Relaxed structures: ScGa2AlO6

In ScGa2AlO6, every Ga atom was replaced by In or Bi. Each began in the structure of ScGa2AlO6, and the atoms and the lattice relaxed within its symmetry.

ScIn2AlO6 (R3), relaxed in PBE (VASP):
{"group": "R3", "cell": {"a": 5.331, "c": 14.252}, "sites": [["Al", "3a", 0, 0, 0.1519], ["In", "3a", 0, 0, 0.3638], ["In", "3a", 0, 0, 0.6409], ["O", "9b", 0.0025, 0.6274, 0.4201], ["O", "9b", 0.0477, 0.3804, 0.9096], ["Sc", "3a", 0, 0, 0.8543]]}

ScBi2AlO6 (R3), relaxed in PBE (VASP):
{"group": "R3", "cell": {"a": 5.268, "c": 20.49}, "sites": [["Al", "3a", 0, 0, 0.8336], ["Bi", "3a", 0, 0, 0.3995], ["Bi", "3a", 0, 0, 0.6007], ["O", "9b", 0.0101, 0.3088, 0.7799], ["O", "9b", 0.0106, 0.7007, 0.8866], ["Sc", "3a", 0, 0, 0.1665]]}

ScIn2AlO6 (R3), held on the lattice of ScGa2AlO6, relaxed in PBE (VASP):
{"group": "R3", "cell": {"a": 5.094, "c": 13.583}, "sites": [["Al", "3a", 0, 0, 0.848], ["In", "3a", 0, 0, 0.3591], ["In", "3a", 0, 0, 0.6321], ["O", "9b", 0.0002, 0.6199, 0.5818], ["O", "9b", 0.05, 0.3821, 0.424], ["Sc", "3a", 0, 0, 0.1432]]}
